Sr2NiIn4Ga6 (I4/mmm)

The starting structure is that of La2NiGa10 (I4/mmm), with the Ga on one of its sites replaced by In, and La replaced by Sr.

Method
VASP relaxed the atoms and the lattice in PBE, with PBE PAW potentials (Ni_pv, Ga_d, Sr_sv, In_d), a 520 eV cutoff, Gaussian smearing of 0.1 eV and 6×6×6 k-points along the computed cell's own vectors. The spins are collinear and spin–orbit coupling is left out, so no moment has an orbital part. An atom's moment is the part within a sphere round it, so the atoms' moments needn't add up to the cell's.

Computing times, on virtual CPUs of a shared Intel Xeon server
Method | k-points | Work | Runs | Total CPU time
PBE (VASP) | 6×6×6 | 1 cell of 13 atoms, relaxed | 7 | 16 h
A total includes any relaxation, mostly from another method's geometry, and further runs for band edges, spin states, other properties or references, whose cells and meshes can differ.

The PBE formation energy is against the pure elements, each relaxed by the same method, and has no fitted corrections. In a test on known compounds, such values lay typically 0.05 eV per atom from measured enthalpies, and over 0.18 in one case of ten. It doesn't show whether the crystal is stable against other compounds.

Structure
The crystal is tetragonal (I4/mmm). Its 13-atom cell in extended XYZ format, in Å:
13
Lattice="0 -4.5286 0 -4.5286 0 0 2.2643 -2.2643 -14.3904" pbc="T T T"
Ni -2.264 -2.264 0
Ga -2.264 -4.529 -7.195
Ga 0 -2.264 -7.195
Ga 0 -4.529 -3.251
Ga -2.264 -2.264 -11.14
Ga 0 -4.529 -5.762
Ga -2.264 -2.264 -8.629
Sr 0 -4.529 -9.973
Sr -2.264 -2.264 -4.417
In -2.264 -4.529 -12.877
In 0 -2.264 -12.877
In 0 -2.264 -1.514
In -2.264 -4.529 -1.514

Spin moments in μB, in the same order of atoms:
PBE: 0.00 0.00 0.00 0.00 0.00 0.00 0.00 0.00 0.00 0.00 0.00 0.00 0.00

Results
Property | Method and value
Net spin moment of the 13-atom cell | PBE gives 0.00 μB
Formation energy | PBE gives −0.325 eV/atom
Volume | PBE gives 22.70 Å³ per atom

In PBE the state given has no atom with a moment of 0.1 μB or more, and no gap or one of under 0.1 eV. Its spins started with sizes of 1.5 μB on Ni. The crystal was first relaxed from a start with parallel spins, and two other patterns of signs were then tried at that geometry. Both ended with much the same moments as the first. An order that wasn't tried may lie lower. The relaxation kept the symmetry of the atoms and their starting spins. Any distortions of under 0.02 Å were then averaged out.